Relaxed structures: In2Ga3As2Sb3

Biaxial strain was applied to In2Ga3As2Sb3 in the (10-10) plane. Positive strain is tensile. Indices refer to the conventional cell of the ordered crystal (R3m). The atoms and the rest of the lattice relaxed, so that the only stress is the imposed one.

In2Ga3As2Sb3 (R3m), relaxed in r2SCAN (our DFT code):
{"group": "R3m", "cell": {"a": 4.331, "c": 53.209}, "sites": [["As", "3a", 0, 0, 0.0509], ["As", "3a", 0, 0, 0.8505], ["Ga", "3a", 0, 0, 0.197], ["Ga", "3a", 0, 0, 0.597], ["Ga", "3a", 0, 0, 0.8042], ["In", "3a", 0, 0, 0.0015], ["In", "3a", 0, 0, 0.4009], ["Sb", "3a", 0, 0, 0.2471], ["Sb", "3a", 0, 0, 0.4542], ["Sb", "3a", 0, 0, 0.6467]]}

In2Ga3As2Sb3 (R3m), relaxed in PBEsol (our DFT code):
{"group": "R3m", "cell": {"a": 4.315, "c": 52.991}, "sites": [["As", "3a", 0, 0, 0.1494], ["As", "3a", 0, 0, 0.949], ["Ga", "3a", 0, 0, 0.1958], ["Ga", "3a", 0, 0, 0.403], ["Ga", "3a", 0, 0, 0.8031], ["In", "3a", 0, 0, 0.5991], ["In", "3a", 0, 0, 0.9984], ["Sb", "3a", 0, 0, 0.3533], ["Sb", "3a", 0, 0, 0.5458], ["Sb", "3a", 0, 0, 0.7529]]}

In2Ga3As2Sb3 (R3m), relaxed in GAM (VASP):
{"group": "R3m", "cell": {"a": 4.465, "c": 54.715}, "sites": [["As", "3a", 0, 0, 0.0507], ["As", "3a", 0, 0, 0.8503], ["Ga", "3a", 0, 0, 0.1972], ["Ga", "3a", 0, 0, 0.5973], ["Ga", "3a", 0, 0, 0.8041], ["In", "3a", 0, 0, 0.0013], ["In", "3a", 0, 0, 0.4007], ["Sb", "3a", 0, 0, 0.2474], ["Sb", "3a", 0, 0, 0.454], ["Sb", "3a", 0, 0, 0.6472]]}

In2Ga3As2Sb3 (R3m), relaxed in r2SCAN+rVV10 (our DFT code):
{"group": "R3m", "cell": {"a": 4.31, "c": 52.98}, "sites": [["As", "3a", 0, 0, 0.1494], ["As", "3a", 0, 0, 0.9491], ["Ga", "3a", 0, 0, 0.1957], ["Ga", "3a", 0, 0, 0.403], ["Ga", "3a", 0, 0, 0.8031], ["In", "3a", 0, 0, 0.599], ["In", "3a", 0, 0, 0.9985], ["Sb", "3a", 0, 0, 0.3534], ["Sb", "3a", 0, 0, 0.5458], ["Sb", "3a", 0, 0, 0.7529]]}

In2Ga3As2Sb3 (R3m), relaxed in HSE06 (our DFT code):
{"group": "R3m", "cell": {"a": 4.334, "c": 53.212}, "sites": [["As", "3a", 0, 0, 0.0507], ["As", "3a", 0, 0, 0.8503], ["Ga", "3a", 0, 0, 0.1975], ["Ga", "3a", 0, 0, 0.5974], ["Ga", "3a", 0, 0, 0.8039], ["In", "3a", 0, 0, 0.0012], ["In", "3a", 0, 0, 0.4006], ["Sb", "3a", 0, 0, 0.2475], ["Sb", "3a", 0, 0, 0.4539], ["Sb", "3a", 0, 0, 0.647]]}

In2Ga3As2Sb3 (R3m), relaxed in r2SCAN0 (our DFT code):
{"group": "R3m", "cell": {"a": 4.3, "c": 52.847}, "sites": [["As", "3a", 0, 0, 0.0507], ["As", "3a", 0, 0, 0.8503], ["Ga", "3a", 0, 0, 0.1976], ["Ga", "3a", 0, 0, 0.5974], ["Ga", "3a", 0, 0, 0.8039], ["In", "3a", 0, 0, 0.0012], ["In", "3a", 0, 0, 0.4006], ["Sb", "3a", 0, 0, 0.2475], ["Sb", "3a", 0, 0, 0.4539], ["Sb", "3a", 0, 0, 0.647]]}

In2Ga3As2Sb3 (R3m), -1% biaxial strain in the (10-10) plane, relaxed in r2SCAN (our DFT code):
{"group": "Cm", "cell": {"a": 7.558, "b": 4.288, "c": 17.751, "beta": 98.45}, "sites": [["As", "2a", 0.1488, 0, 0.4481], ["As", "2a", 0.4478, 0.5, 0.8469], ["Ga", "2a", 0.1966, 0, 0.5875], ["Ga", "2a", 0.3031, 0.5, 0.4094], ["Ga", "2a", 0.4045, 0, 0.2094], ["In", "2a", 0.0995, 0.5, 0.7974], ["In", "2a", 0.4998, 0.5, 0.9957], ["Sb", "2a", 0.0452, 0.5, 0.6372], ["Sb", "2a", 0.2529, 0.5, 0.2585], ["Sb", "2a", 0.3518, 0, 0.0598]]}

In2Ga3As2Sb3 (R3m), -1% biaxial strain in the (10-10) plane, relaxed in PBEsol (our DFT code):
{"group": "Cm", "cell": {"a": 7.533, "b": 4.272, "c": 17.68, "beta": 98.47}, "sites": [["As", "2a", 0.0524, 0, 0.1533], ["As", "2a", 0.3514, 0.5, 0.5522], ["Ga", "2a", 0.0949, 0.5, 0.7905], ["Ga", "2a", 0.1967, 0, 0.5903], ["Ga", "2a", 0.3033, 0.5, 0.4123], ["In", "2a", 0.0006, 0, 0.0044], ["In", "2a", 0.4006, 0, 0.2026], ["Sb", "2a", 0.1485, 0.5, 0.9402], ["Sb", "2a", 0.2467, 0, 0.7414], ["Sb", "2a", 0.4548, 0, 0.3628]]}

In2Ga3As2Sb3 (R3m), -1% biaxial strain in the (10-10) plane, relaxed in HSE06 (our DFT code):
{"group": "Cm", "cell": {"a": 7.551, "b": 4.291, "c": 17.752, "beta": 98.44}, "sites": [["As", "2a", 0.1489, 0, 0.4487], ["As", "2a", 0.4486, 0.5, 0.8474], ["Ga", "2a", 0.197, 0, 0.5885], ["Ga", "2a", 0.3023, 0.5, 0.408], ["Ga", "2a", 0.4031, 0, 0.2084], ["In", "2a", 0.1001, 0.5, 0.7983], ["In", "2a", 0.4998, 0.5, 0.9963], ["Sb", "2a", 0.0458, 0.5, 0.6381], ["Sb", "2a", 0.2518, 0.5, 0.2574], ["Sb", "2a", 0.3526, 0, 0.0588]]}

In2Ga3As2Sb3 (R3m), -1% biaxial strain in the (10-10) plane, relaxed in r2SCAN0 (our DFT code):
{"group": "Cm", "cell": {"a": 7.488, "b": 4.257, "c": 17.636, "beta": 98.44}, "sites": [["As", "2a", 0.1485, 0, 0.4487], ["As", "2a", 0.4487, 0.5, 0.8476], ["Ga", "2a", 0.1973, 0, 0.5884], ["Ga", "2a", 0.3015, 0.5, 0.4074], ["Ga", "2a", 0.4031, 0, 0.2082], ["In", "2a", 0.1001, 0.5, 0.7984], ["In", "2a", 0.4996, 0.5, 0.9966], ["Sb", "2a", 0.0463, 0.5, 0.6382], ["Sb", "2a", 0.252, 0.5, 0.2574], ["Sb", "2a", 0.353, 0, 0.0591]]}

In2Ga3As2Sb3 (R3m), -0.5% biaxial strain in the (10-10) plane, relaxed in r2SCAN (our DFT code):
{"group": "Cm", "cell": {"a": 7.533, "b": 4.31, "c": 17.831, "beta": 98.24}, "sites": [["As", "2a", 0.1492, 0, 0.4483], ["As", "2a", 0.4483, 0.5, 0.8471], ["Ga", "2a", 0.1962, 0, 0.5874], ["Ga", "2a", 0.3031, 0.5, 0.4093], ["Ga", "2a", 0.404, 0, 0.2092], ["In", "2a", 0.0992, 0.5, 0.7973], ["In", "2a", 0.4993, 0.5, 0.9956], ["Sb", "2a", 0.0455, 0.5, 0.6373], ["Sb", "2a", 0.253, 0.5, 0.2586], ["Sb", "2a", 0.3522, 0, 0.0598]]}

In2Ga3As2Sb3 (R3m), -0.5% biaxial strain in the (10-10) plane, relaxed in PBEsol (our DFT code):
{"group": "Cm", "cell": {"a": 7.506, "b": 4.293, "c": 17.759, "beta": 98.25}, "sites": [["As", "2a", 0.149, 0, 0.448], ["As", "2a", 0.4482, 0.5, 0.8469], ["Ga", "2a", 0.1963, 0, 0.5876], ["Ga", "2a", 0.3032, 0.5, 0.4096], ["Ga", "2a", 0.4042, 0, 0.2093], ["In", "2a", 0.0992, 0.5, 0.7973], ["In", "2a", 0.499, 0.5, 0.9955], ["Sb", "2a", 0.0455, 0.5, 0.6374], ["Sb", "2a", 0.2532, 0.5, 0.2587], ["Sb", "2a", 0.3521, 0, 0.0598]]}

In2Ga3As2Sb3 (R3m), -0.5% biaxial strain in the (10-10) plane, relaxed in HSE06 (our DFT code):
{"group": "Cm", "cell": {"a": 7.528, "b": 4.313, "c": 17.832, "beta": 98.23}, "sites": [["As", "2a", 0.1493, 0, 0.4489], ["As", "2a", 0.449, 0.5, 0.8476], ["Ga", "2a", 0.1965, 0, 0.5884], ["Ga", "2a", 0.3024, 0.5, 0.4078], ["Ga", "2a", 0.4028, 0, 0.2081], ["In", "2a", 0.0998, 0.5, 0.7983], ["In", "2a", 0.4993, 0.5, 0.9963], ["Sb", "2a", 0.046, 0.5, 0.6383], ["Sb", "2a", 0.2522, 0.5, 0.2575], ["Sb", "2a", 0.3529, 0, 0.0589]]}

In2Ga3As2Sb3 (R3m), -0.5% biaxial strain in the (10-10) plane, relaxed in r2SCAN0 (our DFT code):
{"group": "Cm", "cell": {"a": 7.464, "b": 4.279, "c": 17.715, "beta": 98.21}, "sites": [["As", "2a", 0.0509, 0, 0.1522], ["As", "2a", 0.3505, 0.5, 0.5512], ["Ga", "2a", 0.0975, 0.5, 0.7919], ["Ga", "2a", 0.1976, 0, 0.5926], ["Ga", "2a", 0.3037, 0.5, 0.4117], ["In", "2a", 0.0008, 0, 0.0035], ["In", "2a", 0.4003, 0, 0.2017], ["Sb", "2a", 0.1466, 0.5, 0.9409], ["Sb", "2a", 0.248, 0, 0.7425], ["Sb", "2a", 0.4541, 0, 0.3617]]}

In2Ga3As2Sb3 (R3m), +0.5% biaxial strain in the (10-10) plane, relaxed in r2SCAN (our DFT code):
{"group": "Cm", "cell": {"a": 7.471, "b": 4.353, "c": 17.991, "beta": 97.81}, "sites": [["As", "2a", 0.0502, 0, 0.1525], ["As", "2a", 0.3502, 0.5, 0.5513], ["Ga", "2a", 0.0978, 0.5, 0.7912], ["Ga", "2a", 0.1969, 0, 0.591], ["Ga", "2a", 0.3047, 0.5, 0.4128], ["In", "2a", 0.0024, 0, 0.0046], ["In", "2a", 0.4012, 0, 0.2029], ["Sb", "2a", 0.1457, 0.5, 0.94], ["Sb", "2a", 0.247, 0, 0.7412], ["Sb", "2a", 0.4539, 0, 0.3624]]}

In2Ga3As2Sb3 (R3m), +0.5% biaxial strain in the (10-10) plane, relaxed in PBEsol (our DFT code):
{"group": "Cm", "cell": {"a": 7.442, "b": 4.337, "c": 17.918, "beta": 97.8}, "sites": [["As", "2a", 0.0501, 0, 0.1527], ["As", "2a", 0.3502, 0.5, 0.5516], ["Ga", "2a", 0.0979, 0.5, 0.7911], ["Ga", "2a", 0.1969, 0, 0.5908], ["Ga", "2a", 0.3046, 0.5, 0.4127], ["In", "2a", 0.0024, 0, 0.0048], ["In", "2a", 0.4011, 0, 0.2029], ["Sb", "2a", 0.1458, 0.5, 0.94], ["Sb", "2a", 0.2471, 0, 0.7412], ["Sb", "2a", 0.4538, 0, 0.3623]]}

In2Ga3As2Sb3 (R3m), +0.5% biaxial strain in the (10-10) plane, relaxed in HSE06 (our DFT code):
{"group": "Cm", "cell": {"a": 7.488, "b": 4.356, "c": 17.994, "beta": 97.83}, "sites": [["As", "2a", 0.0509, 0, 0.152], ["As", "2a", 0.3502, 0.5, 0.5507], ["Ga", "2a", 0.0969, 0.5, 0.7923], ["Ga", "2a", 0.1974, 0, 0.5926], ["Ga", "2a", 0.3045, 0.5, 0.4117], ["In", "2a", 0.0013, 0, 0.0037], ["In", "2a", 0.4013, 0, 0.2018], ["Sb", "2a", 0.1468, 0.5, 0.9411], ["Sb", "2a", 0.2468, 0, 0.7425], ["Sb", "2a", 0.454, 0, 0.3614]]}

In2Ga3As2Sb3 (R3m), +0.5% biaxial strain in the (10-10) plane, relaxed in r2SCAN0 (our DFT code):
{"group": "Cm", "cell": {"a": 7.43, "b": 4.322, "c": 17.876, "beta": 97.84}, "sites": [["As", "2a", 0.0502, 0, 0.1518], ["As", "2a", 0.3499, 0.5, 0.5508], ["Ga", "2a", 0.0977, 0.5, 0.7923], ["Ga", "2a", 0.1974, 0, 0.593], ["Ga", "2a", 0.3043, 0.5, 0.4119], ["In", "2a", 0.0015, 0, 0.0036], ["In", "2a", 0.4007, 0, 0.2018], ["Sb", "2a", 0.1472, 0.5, 0.9408], ["Sb", "2a", 0.2474, 0, 0.7425], ["Sb", "2a", 0.4537, 0, 0.3615]]}

In2Ga3As2Sb3 (R3m), +1% biaxial strain in the (10-10) plane, relaxed in r2SCAN (our DFT code):
{"group": "Cm", "cell": {"a": 7.448, "b": 4.375, "c": 18.072, "beta": 97.61}, "sites": [["As", "2a", 0.0498, 0, 0.1523], ["As", "2a", 0.3498, 0.5, 0.5512], ["Ga", "2a", 0.0981, 0.5, 0.7914], ["Ga", "2a", 0.1969, 0, 0.5912], ["Ga", "2a", 0.3051, 0.5, 0.4129], ["In", "2a", 0.003, 0, 0.0046], ["In", "2a", 0.4015, 0, 0.2029], ["Sb", "2a", 0.1454, 0.5, 0.94], ["Sb", "2a", 0.2467, 0, 0.7412], ["Sb", "2a", 0.4537, 0, 0.3623]]}

In2Ga3As2Sb3 (R3m), +1% biaxial strain in the (10-10) plane, relaxed in PBEsol (our DFT code):
{"group": "Cm", "cell": {"a": 7.418, "b": 4.358, "c": 17.998, "beta": 97.59}, "sites": [["As", "2a", 0.0497, 0, 0.1525], ["As", "2a", 0.3498, 0.5, 0.5514], ["Ga", "2a", 0.0983, 0.5, 0.7913], ["Ga", "2a", 0.1969, 0, 0.5909], ["Ga", "2a", 0.305, 0.5, 0.4128], ["In", "2a", 0.003, 0, 0.0048], ["In", "2a", 0.4014, 0, 0.203], ["Sb", "2a", 0.1454, 0.5, 0.94], ["Sb", "2a", 0.2468, 0, 0.7411], ["Sb", "2a", 0.4535, 0, 0.3622]]}

In2Ga3As2Sb3 (R3m), +1% biaxial strain in the (10-10) plane, relaxed in GAM (VASP):
{"group": "Cm", "cell": {"a": 7.689, "b": 4.51, "c": 18.587, "beta": 97.69}, "sites": [["As", "2a", 0.1502, 0, 0.4493], ["As", "2a", 0.4499, 0.5, 0.8482], ["Ga", "2a", 0.1957, 0, 0.5877], ["Ga", "2a", 0.3032, 0.5, 0.4083], ["Ga", "2a", 0.4017, 0, 0.2077], ["In", "2a", 0.0988, 0.5, 0.7979], ["In", "2a", 0.4972, 0.5, 0.9961], ["Sb", "2a", 0.0467, 0.5, 0.6383], ["Sb", "2a", 0.2529, 0.5, 0.2579], ["Sb", "2a", 0.3537, 0, 0.0585]]}

In2Ga3As2Sb3 (R3m), +1% biaxial strain in the (10-10) plane, relaxed in r2SCAN+rVV10 (our DFT code):
{"group": "Cm", "cell": {"a": 7.41, "b": 4.353, "c": 17.995, "beta": 97.58}, "sites": [["As", "2a", 0.0497, 0, 0.1524], ["As", "2a", 0.3498, 0.5, 0.5513], ["Ga", "2a", 0.0982, 0.5, 0.7913], ["Ga", "2a", 0.197, 0, 0.5911], ["Ga", "2a", 0.3051, 0.5, 0.413], ["In", "2a", 0.003, 0, 0.0048], ["In", "2a", 0.4015, 0, 0.2031], ["Sb", "2a", 0.1453, 0.5, 0.9398], ["Sb", "2a", 0.2467, 0, 0.7411], ["Sb", "2a", 0.4536, 0, 0.3623]]}

In2Ga3As2Sb3 (R3m), +1% biaxial strain in the (10-10) plane, relaxed in HSE06 (our DFT code):
{"group": "Cm", "cell": {"a": 7.462, "b": 4.378, "c": 18.074, "beta": 97.63}, "sites": [["As", "2a", 0.15, 0, 0.4493], ["As", "2a", 0.4494, 0.5, 0.848], ["Ga", "2a", 0.195, 0, 0.588], ["Ga", "2a", 0.3027, 0.5, 0.4076], ["Ga", "2a", 0.4026, 0, 0.2078], ["In", "2a", 0.0981, 0.5, 0.7979], ["In", "2a", 0.4983, 0.5, 0.9959], ["Sb", "2a", 0.0462, 0.5, 0.6385], ["Sb", "2a", 0.2535, 0.5, 0.2578], ["Sb", "2a", 0.3542, 0, 0.0591]]}

In2Ga3As2Sb3 (R3m), +1% biaxial strain in the (10-10) plane, relaxed in r2SCAN0 (our DFT code):
{"group": "Cm", "cell": {"a": 7.409, "b": 4.343, "c": 17.958, "beta": 97.67}, "sites": [["As", "2a", 0.1503, 0, 0.4494], ["As", "2a", 0.4502, 0.5, 0.8484], ["Ga", "2a", 0.1953, 0, 0.588], ["Ga", "2a", 0.3026, 0.5, 0.4068], ["Ga", "2a", 0.4018, 0, 0.2075], ["In", "2a", 0.099, 0.5, 0.7981], ["In", "2a", 0.4983, 0.5, 0.9965], ["Sb", "2a", 0.0465, 0.5, 0.6387], ["Sb", "2a", 0.2527, 0.5, 0.2575], ["Sb", "2a", 0.3533, 0, 0.0592]]}

In2Ga3As2Sb3 (R3m), +1% biaxial strain in the (10-10) plane, other dimensions held, relaxed in r2SCAN (our DFT code):
{"group": "Cm", "cell": {"a": 7.502, "b": 4.375, "c": 18.087, "beta": 97.95}, "sites": [["As", "2a", 0.05, 0, 0.1524], ["As", "2a", 0.3501, 0.5, 0.5512], ["Ga", "2a", 0.0981, 0.5, 0.7914], ["Ga", "2a", 0.197, 0, 0.5912], ["Ga", "2a", 0.3045, 0.5, 0.4128], ["In", "2a", 0.0027, 0, 0.0045], ["In", "2a", 0.4013, 0, 0.2027], ["Sb", "2a", 0.1457, 0.5, 0.9402], ["Sb", "2a", 0.247, 0, 0.7414], ["Sb", "2a", 0.4535, 0, 0.3624]]}

In2Ga3As2Sb3 (R3m), +1% biaxial strain in the (10-10) plane, other dimensions held, relaxed in PBEsol (our DFT code):
{"group": "Cm", "cell": {"a": 7.474, "b": 4.358, "c": 18.013, "beta": 97.95}, "sites": [["As", "2a", 0.05, 0, 0.1526], ["As", "2a", 0.3502, 0.5, 0.5514], ["Ga", "2a", 0.0982, 0.5, 0.7913], ["Ga", "2a", 0.1971, 0, 0.5909], ["Ga", "2a", 0.3044, 0.5, 0.4126], ["In", "2a", 0.0026, 0, 0.0047], ["In", "2a", 0.4013, 0, 0.2028], ["Sb", "2a", 0.1457, 0.5, 0.9402], ["Sb", "2a", 0.2472, 0, 0.7413], ["Sb", "2a", 0.4534, 0, 0.3622]]}

In2Ga3As2Sb3 (R3m), +1% biaxial strain in the (10-10) plane, other dimensions held, relaxed in HSE06 (our DFT code):
{"group": "Cm", "cell": {"a": 7.507, "b": 4.378, "c": 18.089, "beta": 97.95}, "sites": [["As", "2a", 0.0507, 0, 0.1519], ["As", "2a", 0.3502, 0.5, 0.5506], ["Ga", "2a", 0.0974, 0.5, 0.7923], ["Ga", "2a", 0.1975, 0, 0.5926], ["Ga", "2a", 0.3044, 0.5, 0.4118], ["In", "2a", 0.0016, 0, 0.0038], ["In", "2a", 0.4016, 0, 0.2018], ["Sb", "2a", 0.1464, 0.5, 0.9412], ["Sb", "2a", 0.2468, 0, 0.7425], ["Sb", "2a", 0.4535, 0, 0.3614]]}

In2Ga3As2Sb3 (R3m), +1% biaxial strain in the (10-10) plane, other dimensions held, relaxed in r2SCAN0 (our DFT code):
{"group": "Cm", "cell": {"a": 7.448, "b": 4.343, "c": 17.97, "beta": 97.94}, "sites": [["As", "2a", 0.05, 0, 0.1517], ["As", "2a", 0.3499, 0.5, 0.5507], ["Ga", "2a", 0.098, 0.5, 0.7925], ["Ga", "2a", 0.1976, 0, 0.5931], ["Ga", "2a", 0.3042, 0.5, 0.4119], ["In", "2a", 0.0017, 0, 0.0035], ["In", "2a", 0.4009, 0, 0.2018], ["Sb", "2a", 0.1471, 0.5, 0.9409], ["Sb", "2a", 0.2474, 0, 0.7426], ["Sb", "2a", 0.4533, 0, 0.3614]]}
